Monoclinic Zn4Ga6AlIn5 from first principles

This crystal was derived from Zn2Ga3Al3 (C2/m) by replacing 83.3% of the Al by In in an ordered pattern.

How was it computed?
Structure relaxed by PBEsol in a DFT program. Also run on that structure: the hybrid HSE06. Relaxed separately: the machine-learned potential MACE-MPA-0 and r2SCAN.

Computing times, on virtual CPUs of a shared AMD EPYC server
Method | k-points | One run
PBEsol | 8×8×8 | 2.7 min on 2 CPUs
r2SCAN | 8×8×8 | 2.2 min on 4 CPUs
HSE06 | 8×8×8 | 2.1 min on 16 CPUs
MACE-MPA-0 | n/a | under 1 s on 1 CPU
One run is the wall time to compute the 16-atom cell from scratch, at fixed geometry with those k-points, plus any analysis of its bands, orbitals and charges, which differs between methods.

A machine-learned potential finds that this structure, once disturbed, distorts and gains at least 26 meV per atom. HSE06 tends to make a metal's bands too wide and its moments too large, so a GGA is often nearer to measurement. The density of states is a broadened average over interpolated bands, and can be 20% or more from the value at the Fermi level itself.

What does the calculation predict?
Method | Formation energy (eV/atom) | Volume per atom (Å³) | Density of states within 0.4 eV of E_F (states/eV per atom)
PBEsol | 0.089 | 19.21 | 0.38
HSE06 | n/a | n/a | 0.33
MACE-MPA-0 | 0.071 | 20.55 | n/a
r2SCAN | 0.146 | 19.45 | 0.36

It has no band gap in PBEsol. It has none in HSE06 either.

What is known of its stability?
At 0 K, MACE-MPA-0 finds it unstable, with imaginary vibration at the zone centre (down to 38i cm⁻¹). In PBEsol it is unstable against its elements.

Where are the atoms?
The crystal is monoclinic (C2/m). Its primitive cell in POSCAR format:
Zn4Ga6AlIn5
1.0
-1.016 4.1572 4.3345
1.0139 4.1489 -4.3255
-8.6072 -2.0744 0.2641
In Al Zn Ga
5 1 4 6
Direct
0.5 0 0
0.2502 0.394 0.2662
0.7498 0.8722 0.2662
0.2502 0.1278 0.7338
0.7498 0.606 0.7338
0 0.5 0
0 0.7512 0.5025
0.5 0.2443 0.4887
0.5 0.7557 0.5113
0 0.2488 0.4975
0 0 0
0.5 0.5 0
0.2424 0.6162 0.7327
0.7576 0.1165 0.7327
0.2424 0.8835 0.2673
0.7576 0.3838 0.2673